Relaxed structures: Ni3Al4

Films of Ni3Al4 with (001) faces were cut to different thicknesses. Each has the bulk's composition, and bare surfaces. The in-plane lattice was held at the bulk's, and all atoms relaxed.

The (001) surface of Ni3Al4 (C2/m), 4.6 Å film, relaxed in PBE (VASP):
7
Lattice="3.8837 0 0 -1.9419 5.7055 0 0 0 15.9865" pbc="T T F"
Al 0 0.423 6.503
Ni 1.942 1.745 7.134
Al 0 3.093 7.301
Ni 1.942 4.246 7.993
Al 0 5.399 8.685
Ni 0 1.041 8.852
Al 1.942 2.364 9.483

The (001) surface of Ni3Al4 (C2/m), 9.1 Å film, relaxed in PBE (VASP):
14
Lattice="3.8837 0 0 -1.9419 5.7055 0 0 0 20.5577" pbc="T T F"
Ni 1.942 2.175 6.533
Al 0 3.582 6.761
Al 0 0.725 7
Ni 1.942 4.238 7.931
Al 1.942 2.007 8.921
Al 0 4.745 9.344
Ni 0 0.527 9.472
Ni 1.942 0.8 11.086
Al 0 2.287 11.214
Al 1.942 5.025 11.637
Ni 1.942 2.794 12.626
Al 1.942 0.601 13.557
Al 0 3.45 13.796
Ni 1.942 4.858 14.025

The (001) surface of Ni3Al4 (C2/m), 13.7 Å film, relaxed in PBE (VASP):
21
Lattice="3.8837 0 0 -1.9419 5.7055 0 0 0 25.1289" pbc="T T F"
Ni 1.942 2.162 6.526
Al 0 3.575 6.754
Al 0 0.718 7.008
Ni 1.942 4.224 7.915
Al 1.942 1.995 8.917
Al 0 4.743 9.319
Ni 0 0.514 9.475
Ni 1.942 0.781 11.077
Al 0 2.27 11.224
Al 1.942 4.993 11.618
Ni 1.942 2.786 12.564
Al 1.942 0.58 13.511
Al 0 3.303 13.905
Ni 1.942 4.792 14.052
Ni 0 5.058 15.654
Al 0 0.83 15.81
Al 1.942 3.577 16.212
Ni 1.942 1.349 17.213
Al 0 4.855 18.121
Al 0 1.998 18.375
Ni 1.942 3.41 18.603
